Computed properties of Ba2CaPbGe4O12 (I4/mmm)

Ba2CaPbGe4O12 was modelled from BaCaSn2O6 (P4/mmm; itself made from BaSnO3 by substitution) by replacing Sn by Ge, then replacing 50% of the Ca by Pb in an ordered pattern.

VASP relaxed the cell in PBEsol, with PBE PAW potentials (O, Ca_sv, Ge_d, Ba_sv, Pb_d), a 520 eV cutoff, Gaussian smearing of 0.1 eV. That geometry also served for r2SCAN (VASP). A copy was also relaxed with the machine-learned potential MACE-MPA-0.

Computing times, on virtual CPUs of a shared server
Method | k-points | One run
PBEsol (VASP) | 6×6×6 | 3.7 min on 4 CPUs
r2SCAN (VASP) | 6×6×6 | 3.7 min on 6 CPUs
MACE-MPA-0 | n/a | under 1 s on 1 CPU
One run is the wall time to compute the 20-atom cell from scratch, at fixed geometry with those k-points, plus any analysis of its bands, orbitals and charges, which differs between methods.

Spin-orbit coupling is left out of the properties listed below, though the crystal holds Pb.

Band gap (eV): PBEsol gives 0.00, r2SCAN gives 0.17
Formation energy (eV/atom): PBEsol gives −2.051, MACE-MPA-0 gives −2.037
Volume per atom (Å³): PBEsol gives 11.49, MACE-MPA-0 gives 12.03
Bulk modulus (GPa): MACE-MPA-0 gives 158

It has no band gap in PBEsol.

At 0 K, MACE-MPA-0 finds it unstable, with imaginary vibration at the zone centre (down to 32i cm⁻¹).

The crystal is tetragonal (I4/mmm). Its primitive cell in extended XYZ format, in Å:
20
Lattice="-3.8652 3.8652 0 3.8652 3.8652 0 0 -3.8652 -7.6922" pbc="T T T"
O 0 3.865 -3.846
O 0 0 -3.846
O -0.038 5.798 -2.007
O 0.038 1.933 -2.007
O 1.933 3.827 -2.007
O -1.933 3.903 -2.007
O 0 0 0
O 0 3.865 0
O -0.038 -1.933 -5.685
O 0.038 1.933 -5.685
O -1.933 -0.038 -5.685
O 1.933 0.038 -5.685
Pb -1.933 1.933 -3.846
Ca 1.933 1.933 -3.846
Ge 0 3.865 -1.972
Ge 0 0 -1.972
Ge 0 3.865 -5.72
Ge 0 0 -5.72
Ba -1.933 1.933 -7.681
Ba -1.933 1.933 -0.011